Computed properties of MgZnHfSnO6 (R3)

MgZnHfSnO6 was derived from Zn2HfSnO6 (R3; itself made from ZnSnO3 by substitution) by replacing 50% of the Zn by Mg in an ordered pattern.

How was it computed?
VASP relaxed the cell in PBEsol, with PBE PAW potentials (O, Mg, Zn, Sn_d, Hf_pv), a 520 eV cutoff, Gaussian smearing of 0.02 eV. That geometry also served for the hybrid HSE03 (VASP). A copy was also relaxed with the machine-learned potential SevenNet-0.

Computing times, on virtual CPUs of a shared Intel Xeon server
Method | k-points | One run
PBEsol (VASP) | 6×6×6 | not given
TASK (GPAW) | 6×6×6 | 5.9 min on 4 CPUs
HSE03 (VASP) | 3×3×3 | not given
SevenNet-0 | n/a | under 1 s on 1 CPU
One run is the wall time to compute the 10-atom cell from scratch, at fixed geometry with those k-points, plus any analysis of its bands, orbitals and charges, which differs between methods.

Where are the atoms?
{"space_group": "R3 (No. 146, hexagonal axes)", "abc_angstrom": [5.25, 5.25, 14.221], "angles": [90, 90, 120], "sites": [["O", "9b", 0.0095, 0.3127, 0.0956], ["O", "9b", 0.0276, 0.6537, 0.2648], ["Mg", "3a", 0, 0, 0.7048], ["Zn", "3a", 0, 0, 0.2203], ["Sn", "3a", 0, 0, 0.0014], ["Hf", "3a", 0, 0, 0.495]]}

Hf has 6 O at 2.02 to 2.15 Å; Mg has 6 O at 2.03 to 2.18 Å; Zn has 6 O at 2.00 to 2.40 Å.

What does the calculation predict?
Property | Method and value
Band gap (eV) | PBEsol gives 3.07, HSE03 gives 4.64
Formation energy (eV/atom) | PBEsol gives −2.464, SevenNet-0 gives −2.390
Volume per atom (Å³) | PBEsol gives 11.32, SevenNet-0 gives 11.74
Mean static permittivity | PBEsol gives 17.0
Bulk modulus (GPa) | PBEsol gives 176, SevenNet-0 gives 161
Harmonic-mean electron mass (m_e) | PBEsol gives 0.328

In PBEsol the gap is indirect; the valence edge is mainly O p.

What is known of its stability?
At 0 K, PBEsol finds no imaginary vibration at the zone centre.